Relaxed structures: TiAl2

Films of TiAl2 were cut with (010) or (100) faces. Each has the bulk's composition, and bare surfaces. The in-plane lattice was held at the bulk's, and all atoms relaxed.

The (010) surface of TiAl2 (Cmmm), 12.1 Å film, relaxed in PBE (VASP):
12
Lattice="4.0058 0 0 0 3.9327 0 0 0 23.2731" pbc="T T F"
Al 2.003 0 6.472
Ti 0 1.966 6.754
Al 0 0 8.58
Al 2.003 1.966 8.577
Ti 0 1.966 10.502
Al 2.003 0 10.689
Al 2.003 1.966 12.584
Ti 0 0 12.772
Al 2.003 0 14.696
Al 0 1.966 14.693
Ti 0 0 16.519
Al 2.003 1.966 16.801

The (100) surface of TiAl2 (Cmmm), 11.8 Å film, relaxed in PBE (VASP):
36
Lattice="4.0058 0 0 0 12.1477 0 0 0 22.8317" pbc="T T F"
Al 0 0 6.42
Al 2.003 6.074 6.403
Al 2.003 2.076 6.473
Al 2.003 10.071 6.473
Ti 0 4.058 6.584
Ti 0 8.09 6.584
Al 2.003 0 8.388
Al 2.003 3.983 8.448
Al 0 6.074 8.434
Al 2.003 8.165 8.448
Ti 0 1.909 8.48
Ti 0 10.239 8.48
Al 0 0 10.436
Al 2.003 2.092 10.436
Ti 0 4.17 10.421
Al 2.003 6.074 10.415
Ti 0 7.977 10.421
Al 2.003 10.055 10.436
Al 2.003 0 12.416
Ti 0 1.903 12.41
Al 2.003 3.981 12.395
Al 0 6.074 12.396
Al 2.003 8.166 12.395
Ti 0 10.244 12.41
Al 0 0 14.398
Al 2.003 2.091 14.384
Ti 0 4.165 14.352
Al 2.003 6.074 14.443
Ti 0 7.983 14.352
Al 2.003 10.056 14.384
Ti 0 2.016 16.247
Ti 0 10.132 16.247
Al 2.003 0 16.428
Al 2.003 3.998 16.359
Al 0 6.074 16.412
Al 2.003 8.15 16.359
